Relaxed structures: MgSi

In MgSi, one Mg atom in 18 (site 2 of 3) was replaced by Zn or Pb. All runs used one cell of 36 atoms, in which the atoms and the lattice relaxed.

MgSi (P-1), relaxed in PBEsol:
{"group": "P-1", "cell": {"a": 4.354, "b": 6.2, "c": 8.884, "alpha": 76.99, "beta": 89.86, "gamma": 73.17}, "sites": [["Mg", "2i", 0.078, 0.9163, 0.3311], ["Mg", "2i", 0.1668, 0.714, 0.0084], ["Mg", "2i", 0.2632, 0.5136, 0.6684], ["Si", "2i", 0.3188, 0.2857, 0.1978], ["Si", "2i", 0.3613, 0.2066, 0.4746], ["Si", "2i", 0.4197, 0.0783, 0.8657]]}

Zn substituting for Mg (site 2 of 3) in MgSi (P-1), 1 in 18, relaxed in PBEsol:
36
Lattice="6.4044 5.8928 0.0211 6.733 -5.8098 -0.0281 1.7488 3.6785 -8.6304" pbc="T T T"
Mg 6.306 2.077 -8.57
Mg 10.706 2.124 -8.6
Mg 8.331 7.939 -8.584
Si 12.898 3.608 -7.552
Si 4.13 3.523 -7.477
Si 8.51 3.548 -7.489
Si 6.117 -0.032 -6.909
Si 10.509 0.001 -6.935
Si 8.159 5.833 -6.903
Mg 8.597 -1.816 -5.757
Mg 8.395 1.399 -5.805
Mg 12.827 1.45 -5.832
Mg 6.281 4.035 -5.751
Mg 10.67 4.002 -5.758
Mg 4.053 1.395 -5.744
Si 6.379 -0.046 -4.534
Si 10.765 0.138 -4.546
Si 8.414 5.869 -4.526
Si 8.538 3.518 -4.071
Si 4.116 3.59 -4.077
Si 6.397 -2.401 -4.009
Mg 4.23 -0.316 -2.859
Mg 8.601 -0.174 -2.872
Mg 2.079 2.271 -2.882
Mg 6.382 2.307 -2.926
Mg 6.238 5.711 -2.858
Zn 10.842 2.427 -2.765
Si 6.792 -2.026 -1.687
Si 8.799 3.765 -1.716
Si 4.401 3.88 -1.718
Si 2.007 0.182 -1.177
Si 6.368 0.266 -1.176
Si 10.725 0.387 -1.243
Mg 6.601 -4.14 -0.056
Mg 4.207 1.699 -0.09
Mg 8.583 1.712 -0.02

Pb substituting for Mg (site 2 of 3) in MgSi (P-1), 1 in 18, relaxed in PBEsol:
36
Lattice="6.2383 6.0077 -0.0725 6.7699 -6.1643 -0.0423 1.7368 3.855 -8.6577" pbc="T T T"
Mg 10.59 2.028 -8.57
Mg 6.257 2.102 -8.613
Mg 8.123 8.157 -8.623
Si 8.443 3.638 -7.56
Si 12.801 3.527 -7.513
Si 4.112 3.66 -7.549
Si 10.455 -0.18 -7.028
Si 6.131 -0.13 -7.027
Si 8.027 5.964 -7.029
Mg 4.025 1.437 -5.864
Mg 8.35 1.434 -5.853
Mg 6.267 4.09 -5.869
Mg 10.607 4.065 -5.87
Mg 8.767 -2.093 -5.849
Mg 12.666 1.351 -5.828
Si 10.603 -0.224 -4.66
Si 6.228 0.039 -4.624
Si 8.104 6.16 -4.65
Si 8.439 3.801 -4.182
Si 6.693 -2.292 -4.129
Si 4.209 3.602 -4.134
Pb 10.763 2.176 -2.963
Mg 8.491 -0.325 -2.925
Mg 4.081 -0.224 -2.899
Mg 6.447 2.278 -2.949
Mg 2.016 2.359 -2.888
Mg 6.043 5.624 -2.93
Si 4.285 3.737 -1.76
Si 8.528 3.913 -1.785
Si 6.788 -2.164 -1.722
Si 10.663 -0.15 -1.18
Si 6.291 0.127 -1.233
Si 1.91 0.217 -1.183
Mg 8.483 1.648 -0.204
Mg 6.572 -4.417 -0.146
Mg 4.153 1.636 -0.115
